Relaxed structures: Na2CdSnS4

In Na2CdSnS4, every S atom was replaced by O, Se or Te. Each began in the structure of Na2CdSnS4, and the atoms and the lattice relaxed within its symmetry.

Na2CdSnO4 (I-4), relaxed in PBEsol:
{"group": "I-4", "cell": {"a": 5.215, "c": 9.38}, "sites": [["Cd", "2b", 0, 0, 0.5], ["Na", "2a", 0, 0, 0], ["Na", "2d", 0, 0.5, 0.75], ["O", "8g", 0.2127, 0.7301, 0.3675], ["Sn", "2c", 0, 0.5, 0.25]]}

Na2CdSnSe4 (I-4), relaxed in r2SCAN:
{"group": "I-4", "cell": {"a": 6.751, "c": 10.727}, "sites": [["Cd", "2b", 0, 0, 0.5], ["Na", "2a", 0, 0, 0], ["Na", "2d", 0, 0.5, 0.75], ["Se", "8g", 0.2134, 0.7366, 0.3754], ["Sn", "2c", 0, 0.5, 0.25]]}

Na2CdSnSe4 (I-4), held on the lattice of Na2CdSnS4, relaxed in r2SCAN:
{"group": "I-4", "cell": {"a": 6.446, "c": 10.286}, "sites": [["Cd", "2b", 0, 0, 0.5], ["Na", "2a", 0, 0, 0], ["Na", "2d", 0, 0.5, 0.75], ["Se", "8g", 0.2274, 0.7398, 0.3749], ["Sn", "2c", 0, 0.5, 0.25]]}

Na2CdSnSe4 (I-4), held on the lattice of Na2CdSnS4, relaxed in PBEsol:
{"group": "I-4", "cell": {"a": 6.443, "c": 10.146}, "sites": [["Cd", "2b", 0, 0, 0.5], ["Na", "2a", 0, 0, 0], ["Na", "2d", 0, 0.5, 0.75], ["Se", "8g", 0.2273, 0.7413, 0.376], ["Sn", "2c", 0, 0.5, 0.25]]}
